Relaxed structures: Cu3Si

In Cu3Si, every Cu atom was replaced by Zn, Ag or Au. Each began in the structure of Cu3Si, and the atoms and the lattice relaxed within its symmetry.

Cu3Si (Cmmm), relaxed in r2SCAN (our DFT code) (doubtful):
{"group": "Cmmm", "cell": {"a": 5.091, "b": 6.791, "c": 2.706}, "sites": [["Cu", "2a", 0, 0, 0], ["Cu", "4f", 0.25, 0.25, 0.5], ["Si", "2b", 0, 0.5, 0]]}

Cu3Si (Cmmm), relaxed in PBEsol (our DFT code):
{"group": "Cmmm", "cell": {"a": 5.068, "b": 6.799, "c": 2.697}, "sites": [["Cu", "2a", 0, 0, 0], ["Cu", "4f", 0.25, 0.25, 0.5], ["Si", "2b", 0, 0.5, 0]]}

Cu3Si (Cmmm), relaxed in LDA (VASP):
{"group": "Cmmm", "cell": {"a": 5.029, "b": 6.726, "c": 2.679}, "sites": [["Cu", "2a", 0, 0, 0], ["Cu", "4f", 0.25, 0.25, 0.5], ["Si", "2b", 0, 0.5, 0]]}

Cu3Si (Cmmm), relaxed in BEEF-vdW (VASP):
{"group": "Cmmm", "cell": {"a": 5.209, "b": 6.792, "c": 2.802}, "sites": [["Cu", "2a", 0, 0, 0], ["Cu", "4f", 0.25, 0.25, 0.5], ["Si", "2b", 0, 0.5, 0]]}

Cu3Si (Cmmm), relaxed in r2SCAN+SOC (our DFT code):
{"group": "Cmmm", "cell": {"a": 5.09, "b": 6.798, "c": 2.702}, "sites": [["Cu", "2a", 0, 0, 0], ["Cu", "4f", 0.25, 0.25, 0.5], ["Si", "2b", 0, 0.5, 0]]}

Zn3Si (Cmmm), relaxed in PBEsol (our DFT code):
{"group": "Cmmm", "cell": {"a": 5.589, "b": 7.728, "c": 2.669}, "sites": [["Si", "2b", 0, 0.5, 0], ["Zn", "2a", 0, 0, 0], ["Zn", "4f", 0.25, 0.25, 0.5]]}

Zn3Si (Cmmm), relaxed in LDA (VASP):
{"group": "Cmmm", "cell": {"a": 5.535, "b": 7.652, "c": 2.647}, "sites": [["Si", "2b", 0, 0.5, 0], ["Zn", "2a", 0, 0, 0], ["Zn", "4f", 0.25, 0.25, 0.5]]}

Zn3Si (Cmmm), relaxed in BEEF-vdW (VASP):
{"group": "Cmmm", "cell": {"a": 5.759, "b": 7.928, "c": 2.727}, "sites": [["Si", "2b", 0, 0.5, 0], ["Zn", "2a", 0, 0, 0], ["Zn", "4f", 0.25, 0.25, 0.5]]}

Zn3Si (Cmmm), relaxed in r2SCAN+SOC (our DFT code):
{"group": "Cmmm", "cell": {"a": 5.614, "b": 7.756, "c": 2.68}, "sites": [["Si", "2b", 0, 0.5, 0], ["Zn", "2a", 0, 0, 0], ["Zn", "4f", 0.25, 0.25, 0.5]]}

Ag3Si (Cmmm), relaxed in PBEsol (our DFT code):
{"group": "Cmmm", "cell": {"a": 5.565, "b": 8.247, "c": 2.82}, "sites": [["Ag", "2a", 0, 0, 0], ["Ag", "4f", 0.25, 0.25, 0.5], ["Si", "2b", 0, 0.5, 0]]}

Ag3Si (Cmmm), relaxed in LDA (VASP):
{"group": "Cmmm", "cell": {"a": 5.509, "b": 8.174, "c": 2.789}, "sites": [["Ag", "2a", 0, 0, 0], ["Ag", "4f", 0.25, 0.25, 0.5], ["Si", "2b", 0, 0.5, 0]]}

Ag3Si (Cmmm), relaxed in BEEF-vdW (VASP):
{"group": "Cmmm", "cell": {"a": 5.786, "b": 8.259, "c": 2.974}, "sites": [["Ag", "2a", 0, 0, 0], ["Ag", "4f", 0.25, 0.25, 0.5], ["Si", "2b", 0, 0.5, 0]]}

Ag3Si (Cmmm), relaxed in r2SCAN+SOC (our DFT code):
{"group": "Cmmm", "cell": {"a": 5.622, "b": 8.35, "c": 2.85}, "sites": [["Ag", "2a", 0, 0, 0], ["Ag", "4f", 0.25, 0.25, 0.5], ["Si", "2b", 0, 0.5, 0]]}

Au3Si (Cmmm), unstable to distortion according to a learned potential, relaxed in r2SCAN (our DFT code):
{"group": "Cmmm", "cell": {"a": 5.504, "b": 7.652, "c": 3.282}, "sites": [["Au", "2a", 0, 0, 0], ["Au", "4f", 0.25, 0.25, 0.5], ["Si", "2b", 0, 0.5, 0]]}

Au3Si (Cmmm), unstable to distortion according to a learned potential, relaxed in PBEsol (our DFT code):
{"group": "Cmmm", "cell": {"a": 5.536, "b": 7.649, "c": 3.159}, "sites": [["Au", "2a", 0, 0, 0], ["Au", "4f", 0.25, 0.25, 0.5], ["Si", "2b", 0, 0.5, 0]]}

Au3Si (Cmmm), unstable to distortion according to a learned potential, relaxed in LDA (VASP):
{"group": "Cmmm", "cell": {"a": 5.498, "b": 7.582, "c": 3.155}, "sites": [["Au", "2a", 0, 0, 0], ["Au", "4f", 0.25, 0.25, 0.5], ["Si", "2b", 0, 0.5, 0]]}

Au3Si (Cmmm), unstable to distortion according to a learned potential, relaxed in BEEF-vdW (VASP) (doubtful: it relaxed to a cell whose proportions differ from the given one's by over 8%):
{"group": "Cmmm", "cell": {"a": 5.761, "b": 7.902, "c": 3.171}, "sites": [["Au", "2a", 0, 0, 0], ["Au", "4f", 0.25, 0.25, 0.5], ["Si", "2b", 0, 0.5, 0]]}

Au3Si (Cmmm), unstable to distortion according to a learned potential, relaxed in r2SCAN+SOC (our DFT code):
{"group": "Cmmm", "cell": {"a": 5.482, "b": 7.617, "c": 3.28}, "sites": [["Au", "2a", 0, 0, 0], ["Au", "4f", 0.25, 0.25, 0.5], ["Si", "2b", 0, 0.5, 0]]}

Zn3Si (Cmmm), held on the lattice of Cu3Si, relaxed in r2SCAN (our DFT code):
{"group": "Cmmm", "cell": {"a": 5.09, "b": 6.793, "c": 2.706}, "sites": [["Si", "2b", 0, 0.5, 0], ["Zn", "2a", 0, 0, 0], ["Zn", "4f", 0.25, 0.25, 0.5]]}

Zn3Si (Cmmm), held on the lattice of Cu3Si, relaxed in PBEsol (our DFT code):
{"group": "Cmmm", "cell": {"a": 5.068, "b": 6.798, "c": 2.698}, "sites": [["Si", "2b", 0, 0.5, 0], ["Zn", "2a", 0, 0, 0], ["Zn", "4f", 0.25, 0.25, 0.5]]}

Zn3Si (Cmmm), held on the lattice of Cu3Si, relaxed in LDA (VASP):
{"group": "Cmmm", "cell": {"a": 5.029, "b": 6.727, "c": 2.68}, "sites": [["Si", "2b", 0, 0.5, 0], ["Zn", "2a", 0, 0, 0], ["Zn", "4f", 0.25, 0.25, 0.5]]}

Zn3Si (Cmmm), held on the lattice of Cu3Si, relaxed in BEEF-vdW (VASP):
{"group": "Cmmm", "cell": {"a": 5.21, "b": 6.791, "c": 2.802}, "sites": [["Si", "2b", 0, 0.5, 0], ["Zn", "2a", 0, 0, 0], ["Zn", "4f", 0.25, 0.25, 0.5]]}

Zn3Si (Cmmm), held on the lattice of Cu3Si, relaxed in r2SCAN+SOC (our DFT code):
{"group": "Cmmm", "cell": {"a": 5.091, "b": 6.797, "c": 2.703}, "sites": [["Si", "2b", 0, 0.5, 0], ["Zn", "2a", 0, 0, 0], ["Zn", "4f", 0.25, 0.25, 0.5]]}
